Sr5NiCr4O14 (C2/m)

The starting structure is that of Ba5Cr5O14 (C2/m), with the Cr on one of its sites replaced by Ni, and Ba replaced by Sr.

VASP relaxed the atoms and the lattice in PBE+U, with PBE PAW potentials (O, Cr_pv, Ni_pv, Sr_sv), a 520 eV cutoff, Gaussian smearing of 0.05 eV, U = 3.7 eV on Cr d, U = 6.2 eV on Ni d and 5×5×2 k-points along the computed cell's own vectors. r2SCAN was run once at that geometry, with no U, from the same starting spins. Its potential for Cr has the 3p shell in the core. The spins are collinear and spin–orbit coupling is left out, so no moment has an orbital part. An atom's moment is the part within a sphere round it, so the atoms' moments needn't add up to the cell's. In a test, such moments on V to Ni lay typically 0.2 to 0.4 μB from measured ordered moments. In a test, a search of spin orders like the one below ended with antiparallel spins for three in four known antiferromagnets, and with parallel ones for seven in eight ferromagnets.

Computing times, on virtual CPUs of a shared Intel Xeon server
Method | k-points | Work | Runs | Total CPU time
PBE+U (VASP) | 5×5×2 | 1 cell of 24 atoms, relaxed | 14 | 16 h
r2SCAN (VASP) | 5×5×2 | 1 cell of 24 atoms, fixed geometry | 1 | 2.4 h
A total includes any relaxation, mostly from another method's geometry, and further runs for band edges, spin states, other properties or references, whose cells and meshes can differ.

In a metal, r2SCAN tends to overstate moments. The PBE+U formation energy is against the pure elements, each relaxed by the same method but with no U on Cr or Ni. It includes the fitted corrections of Wang et al. (2021) that the Materials Project uses: −0.687 eV for each O, −1.999 eV for each Cr and −2.541 eV for each Ni. In a test on known compounds, such values lay typically 0.05 eV per atom from measured enthalpies, and over 0.18 in one case of ten. It doesn't show whether the crystal is stable against other compounds.

The crystal is monoclinic, C2/m (No. 12), with a = 9.811 Å, b = 5.614 Å, c = 11.746 Å, β = 90.1°. These and the sites are of the conventional cell, and the computed one has 24 atoms.

Element | Site | Position | Spin moment in PBE+U (μB) | Spin moment in r2SCAN (μB)
O | 4i | 0.6772, 0, 0.0225 | −0.06 | −0.01
O | 4i | 0.1646, 0, 0.1843 | −0.01 | 0.03
O | 8j | 0.4213, 0.2513, 0.1763 | −0.04 | 0.00
O | 4i | 0.1666, 0, 0.6116 | 0.02 | 0.09
O | 8j | 0.0707, 0.2337, 0.3955 | −0.09 | −0.02
Cr | 4i | 0.3309, 0, 0.1226 | 1.72 | 1.57
Cr | 4i | 0.0076, 0, 0.7123 | 2.85 | 2.72
Ni | 2c | 0, 0, 1/2 | 1.21 | 0.94
Sr | 2a | 0, 0, 0 | 0.00 | 0.00
Sr | 4i | 0.6595, 0, 0.2361 | 0.00 | 0.01
Sr | 4i | 0.3321, 0, 0.4382 | 0.00 | 0.00

Property | Method and value
Net spin moment of the 24-atom cell | PBE+U gives 10.00 μB, r2SCAN gives 10.00 μB
Formation energy | PBE+U gives −2.494 eV/atom
Volume | PBE+U gives 13.48 Å³ per atom

In PBE+U the state given has parallel spins, and no gap or one of under 0.1 eV. Its spins started with sizes of 4 μB on Cr and 3 μB on Ni. The crystal was first relaxed from a start with parallel spins, and two other patterns of signs were then tried at that geometry. The first state is the one given. The nearest other had antiparallel spins that don't cancel, with a net moment of 6.74 μB for this cell, and lay 1 meV per atom of Cr or Ni above it. So small a difference leaves the true order open. The relaxation kept the symmetry of the atoms and their starting spins. Any distortions of under 0.02 Å were then averaged out.